Relaxed structures: MnFeCo2Pt2Ni2

In MnFeCo2Pt2Ni2, every Fe atom was replaced by Cu or Ru. Each began in the structure of MnFeCo2Pt2Ni2, and the atoms and the lattice relaxed within its symmetry.

MnFeCo2Pt2Ni2 (P4/mmm), spin-polarized, relaxed in r2SCAN (doubtful: it relaxed to a cell whose proportions differ from the given one's by over 8%):
{"group": "P4/mmm", "cell": {"a": 3.931, "c": 12.993}, "sites": [["Co", "4i", 0, 0.5, 0.2435], ["Fe", "2g", 0, 0, 0.1362], ["Mn", "2g", 0, 0, 0.3647], ["Ni", "2h", 0.5, 0.5, 0.1345], ["Ni", "2h", 0.5, 0.5, 0.3603], ["Pt", "2e", 0, 0.5, 0.5], ["Pt", "2f", 0, 0.5, 0]]}

MnCuCo2Pt2Ni2 (P4/mmm), spin-polarized, relaxed in r2SCAN:
{"group": "P4/mmm", "cell": {"a": 3.773, "c": 14.056}, "sites": [["Co", "4i", 0, 0.5, 0.2432], ["Cu", "2g", 0, 0, 0.1293], ["Mn", "2g", 0, 0, 0.3666], ["Ni", "2h", 0.5, 0.5, 0.133], ["Ni", "2h", 0.5, 0.5, 0.3639], ["Pt", "2e", 0, 0.5, 0.5], ["Pt", "2f", 0, 0.5, 0]]}

MnRuCo2Pt2Ni2 (P4/mmm), spin-polarized, relaxed in r2SCAN:
{"group": "P4/mmm", "cell": {"a": 3.771, "c": 14.365}, "sites": [["Co", "4i", 0, 0.5, 0.2486], ["Mn", "2g", 0, 0, 0.3681], ["Ni", "2h", 0.5, 0.5, 0.1312], ["Ni", "2h", 0.5, 0.5, 0.369], ["Pt", "2e", 0, 0.5, 0.5], ["Pt", "2f", 0, 0.5, 0], ["Ru", "2g", 0, 0, 0.1398]]}
